Relaxed structures: Zn3InGaO6

A uniaxial stress strained Zn3InGaO6 along [1-100]. Positive strain is tensile. Indices refer to the conventional cell of the ordered crystal (R3m). The atoms and the rest of the lattice relaxed, so that the only stress is the imposed one.

Zn3InGaO6 (R3m), relaxed in PBEsol:
{"group": "R3m", "cell": {"a": 3.289, "c": 41.374}, "sites": [["Ga", "3a", 0, 0, 0.8631], ["In", "3a", 0, 0, 0.9988], ["O", "3a", 0, 0, 0.0867], ["O", "3a", 0, 0, 0.1962], ["O", "3a", 0, 0, 0.3058], ["O", "3a", 0, 0, 0.6916], ["O", "3a", 0, 0, 0.8153], ["O", "3a", 0, 0, 0.9107], ["Zn", "3a", 0, 0, 0.1343], ["Zn", "3a", 0, 0, 0.2587], ["Zn", "3a", 0, 0, 0.7389]]}

Zn3InGaO6 (R3m), +1.2% uniaxial strain along [1-100], relaxed in PBEsol:
{"group": "Cm", "cell": {"a": 5.766, "b": 3.272, "c": 13.886, "beta": 98.06}, "sites": [["Ga", "2a", 0.1364, 0, 0.4107], ["In", "2a", 0.0011, 0, 0.0036], ["O", "2a", 0.0863, 0, 0.2679], ["O", "2a", 0.183, 0, 0.5542], ["O", "2a", 0.1952, 0.5, 0.0825], ["O", "2a", 0.3056, 0.5, 0.4114], ["O", "2a", 0.3072, 0, 0.9255], ["O", "2a", 0.4161, 0.5, 0.7401], ["Zn", "2a", 0.241, 0.5, 0.2243], ["Zn", "2a", 0.2613, 0, 0.783], ["Zn", "2a", 0.3669, 0.5, 0.5969]]}

Zn3InGaO6 (R3m), +2.4% uniaxial strain along [1-100], relaxed in PBEsol:
{"group": "Cm", "cell": {"a": 5.834, "b": 3.256, "c": 13.847, "beta": 98.27}, "sites": [["Ga", "2a", 0.136, 0, 0.4107], ["In", "2a", 0.001, 0, 0.0036], ["O", "2a", 0.0834, 0, 0.2678], ["O", "2a", 0.1814, 0, 0.5544], ["O", "2a", 0.1959, 0.5, 0.0824], ["O", "2a", 0.3062, 0, 0.9256], ["O", "2a", 0.3072, 0.5, 0.4115], ["O", "2a", 0.4187, 0.5, 0.7403], ["Zn", "2a", 0.2407, 0.5, 0.2246], ["Zn", "2a", 0.2615, 0, 0.7827], ["Zn", "2a", 0.368, 0.5, 0.5965]]}

Zn3InGaO6 (R3m), +3.6% uniaxial strain along [1-100], relaxed in PBEsol:
{"group": "Cm", "cell": {"a": 5.903, "b": 3.241, "c": 13.805, "beta": 98.49}, "sites": [["Ga", "2a", 0.1355, 0, 0.4107], ["In", "2a", 0.001, 0, 0.0036], ["O", "2a", 0.0808, 0, 0.2677], ["O", "2a", 0.18, 0, 0.5546], ["O", "2a", 0.1965, 0.5, 0.0823], ["O", "2a", 0.3055, 0, 0.9257], ["O", "2a", 0.3086, 0.5, 0.4116], ["O", "2a", 0.4211, 0.5, 0.7404], ["Zn", "2a", 0.2403, 0.5, 0.225], ["Zn", "2a", 0.2618, 0, 0.7823], ["Zn", "2a", 0.369, 0.5, 0.5961]]}

Zn3InGaO6 (R3m), +3.6% uniaxial strain along [1-100], other dimensions held, relaxed in PBEsol:
{"group": "Cm", "cell": {"a": 5.903, "b": 3.289, "c": 13.931, "beta": 98.12}, "sites": [["Ga", "2a", 0.136, 0, 0.4106], ["In", "2a", 0.0013, 0, 0.0039], ["O", "2a", 0.0839, 0, 0.268], ["O", "2a", 0.1806, 0, 0.554], ["O", "2a", 0.1951, 0.5, 0.0823], ["O", "2a", 0.3071, 0.5, 0.4113], ["O", "2a", 0.3075, 0, 0.9262], ["O", "2a", 0.4186, 0.5, 0.74], ["Zn", "2a", 0.2414, 0.5, 0.2249], ["Zn", "2a", 0.2616, 0, 0.7829], ["Zn", "2a", 0.3668, 0.5, 0.5959]]}
